Relaxed structures: SrCaNi8Sn4

Biaxial strain was applied to SrCaNi8Sn4 in the (110) plane. Positive strain is tensile. The atoms and the rest of the lattice relaxed, so that the only stress is the imposed one.

SrCaNi8Sn4 (I422), relaxed in r2SCAN (VASP):
{"group": "I422", "cell": {"a": 7.751, "c": 7.751}, "sites": [["Ca", "2b", 0, 0, 0.5], ["Ni", "16k", 0.135, 0.3605, 0.5869], ["Sn", "8j", 0.1594, 0.3406, 0.25], ["Sr", "2a", 0, 0, 0]]}

SrCaNi8Sn4 (I422), relaxed in PBEsol (VASP):
{"group": "I422", "cell": {"a": 7.692, "c": 7.726}, "sites": [["Ca", "2b", 0, 0, 0.5], ["Ni", "16k", 0.1361, 0.3597, 0.5861], ["Sn", "8j", 0.1588, 0.3412, 0.25], ["Sr", "2a", 0, 0, 0]]}

SrCaNi8Sn4 (I422), +0.8% biaxial strain in the (110) plane, relaxed in r2SCAN (VASP):
{"group": "F222", "cell": {"a": 7.813, "b": 10.845, "c": 11.049}, "sites": [["Ca", "4b", 0, 0, 0.5], ["Ni", "16k", 0.086, 0.1149, 0.2519], ["Ni", "16k", 0.0879, 0.2474, 0.6115], ["Sn", "8h", 0.25, 0.25, 0.0904], ["Sn", "8i", 0.25, 0.0902, 0.75], ["Sr", "4a", 0, 0, 0]]}

SrCaNi8Sn4 (I422), +0.8% biaxial strain in the (110) plane, relaxed in PBEsol (VASP):
{"group": "F222", "cell": {"a": 7.788, "b": 10.757, "c": 10.965}, "sites": [["Ca", "4b", 0, 0, 0.5], ["Ni", "16k", 0.085, 0.114, 0.2518], ["Ni", "16k", 0.0871, 0.2475, 0.6104], ["Sn", "8h", 0.25, 0.25, 0.091], ["Sn", "8i", 0.25, 0.0908, 0.75], ["Sr", "4a", 0, 0, 0]]}

SrCaNi8Sn4 (I422), +1.6% biaxial strain in the (110) plane, relaxed in r2SCAN (VASP):
{"group": "F222", "cell": {"a": 7.875, "b": 10.734, "c": 11.137}, "sites": [["Ca", "4b", 0, 0, 0.5], ["Ni", "16k", 0.0849, 0.1171, 0.2516], ["Ni", "16k", 0.089, 0.247, 0.6105], ["Sn", "8h", 0.25, 0.25, 0.0902], ["Sn", "8i", 0.25, 0.0897, 0.75], ["Sr", "4a", 0, 0, 0]]}

SrCaNi8Sn4 (I422), +1.6% biaxial strain in the (110) plane, relaxed in PBEsol (VASP):
{"group": "F222", "cell": {"a": 7.85, "b": 10.643, "c": 11.052}, "sites": [["Ca", "4b", 0, 0, 0.5], ["Ni", "16k", 0.0838, 0.1161, 0.2515], ["Ni", "16k", 0.0882, 0.2472, 0.6092], ["Sn", "8h", 0.25, 0.25, 0.0909], ["Sn", "8i", 0.25, 0.0902, 0.75], ["Sr", "4a", 0, 0, 0]]}

SrCaNi8Sn4 (I422), +2.4% biaxial strain in the (110) plane, relaxed in r2SCAN (VASP):
{"group": "F222", "cell": {"a": 7.937, "b": 10.632, "c": 11.224}, "sites": [["Ca", "4b", 0, 0, 0.5], ["Ni", "16k", 0.0838, 0.119, 0.2514], ["Ni", "16k", 0.0901, 0.2467, 0.6096], ["Sn", "8h", 0.25, 0.25, 0.0901], ["Sn", "8i", 0.25, 0.0892, 0.75], ["Sr", "4a", 0, 0, 0]]}

SrCaNi8Sn4 (I422), +2.4% biaxial strain in the (110) plane, relaxed in PBEsol (VASP):
{"group": "F222", "cell": {"a": 7.912, "b": 10.537, "c": 11.139}, "sites": [["Ca", "4b", 0, 0, 0.5], ["Ni", "16k", 0.0825, 0.118, 0.2513], ["Ni", "16k", 0.0894, 0.2469, 0.6082], ["Sn", "8h", 0.25, 0.25, 0.0909], ["Sn", "8i", 0.25, 0.0897, 0.75], ["Sr", "4a", 0, 0, 0]]}

SrCaNi8Sn4 (I422), +2.4% biaxial strain in the (110) plane, other dimensions held, relaxed in r2SCAN (VASP):
{"group": "F222", "cell": {"a": 7.937, "b": 10.961, "c": 11.224}, "sites": [["Ca", "4b", 0, 0, 0.5], ["Ni", "16k", 0.0868, 0.1175, 0.2517], ["Ni", "16k", 0.0893, 0.2472, 0.613], ["Sn", "8h", 0.25, 0.25, 0.0894], ["Sn", "8i", 0.25, 0.0892, 0.75], ["Sr", "4a", 0, 0, 0]]}

SrCaNi8Sn4 (I422), +2.4% biaxial strain in the (110) plane, other dimensions held, relaxed in PBEsol (VASP):
{"group": "F222", "cell": {"a": 7.912, "b": 10.878, "c": 11.139}, "sites": [["Ca", "4b", 0, 0, 0.5], ["Ni", "16k", 0.0856, 0.1161, 0.2517], ["Ni", "16k", 0.0884, 0.2474, 0.6115], ["Sn", "8h", 0.25, 0.25, 0.0904], ["Sn", "8i", 0.25, 0.09, 0.75], ["Sr", "4a", 0, 0, 0]]}
